Relaxed structures: AgCuHg

In AgCuHg, every Hg atom was replaced by Cd or In. Each began in the structure of AgCuHg, and the atoms and the lattice relaxed within its symmetry.

AgCuIn (Imma), held on the lattice of AgCuHg, relaxed in PBEsol (GPAW):
{"group": "Imma", "cell": {"a": 5.066, "b": 5.587, "c": 7.137}, "sites": [["Ag", "4a", 0, 0, 0], ["Cu", "4d", 0.25, 0.25, 0.75], ["In", "4e", 0, 0.25, 0.3863]]}
